Relaxed structures: FeI2

A uniaxial stress strained a sheet of FeI2 along a shortest lattice vector. Positive strain is tensile. The atoms and the rest of the lattice relaxed, so that the only stress is the imposed one.

A sheet of FeI2, spin-polarized, relaxed in PBEsol (VASP):
3
Lattice="-1.9518 -3.3805 0 3.9035 0 0 0 0 16.2999" pbc="T T F"
I 0 -2.254 6.545
Fe 0 0 8.15
I 1.952 -1.127 9.755

A sheet of FeI2, -2% uniaxial strain along a shortest lattice vector, spin-polarized, relaxed in PBEsol (VASP):
3
Lattice="-1.9127 -3.3952 0 3.8254 0 0 0 0 16.2999" pbc="T T F"
I 0 -2.253 6.533
Fe 0 0 8.15
I 1.913 -1.142 9.767

A sheet of FeI2, -1% uniaxial strain along a shortest lattice vector, spin-polarized, relaxed in PBEsol (VASP):
3
Lattice="-1.9322 -3.3878 0 3.8644 0 0 0 0 16.2999" pbc="T T F"
I 0 -2.254 6.539
Fe 0 0 8.15
I 1.932 -1.134 9.761

A sheet of FeI2, +1% uniaxial strain along a shortest lattice vector, spin-polarized, relaxed in PBEsol (VASP):
3
Lattice="-1.9712 -3.3728 0 3.9425 0 0 0 0 16.2999" pbc="T T F"
I 0 -2.253 6.551
Fe 0 0 8.15
I 1.971 -1.12 9.749

A sheet of FeI2, +2% uniaxial strain along a shortest lattice vector, spin-polarized, relaxed in PBEsol (VASP):
3
Lattice="-1.9908 -3.3649 0 3.9815 0 0 0 0 16.2999" pbc="T T F"
I 0 -2.251 6.557
Fe 0 0 8.15
I 1.991 -1.114 9.743

A sheet of FeI2, +2% uniaxial strain along a shortest lattice vector, other dimensions held, spin-polarized, relaxed in PBEsol (VASP):
3
Lattice="-1.9908 -3.3805 0 3.9815 0 0 0 0 16.2999" pbc="T T F"
I 0 -2.26 6.56
Fe 0 0 8.15
I 1.991 -1.121 9.74
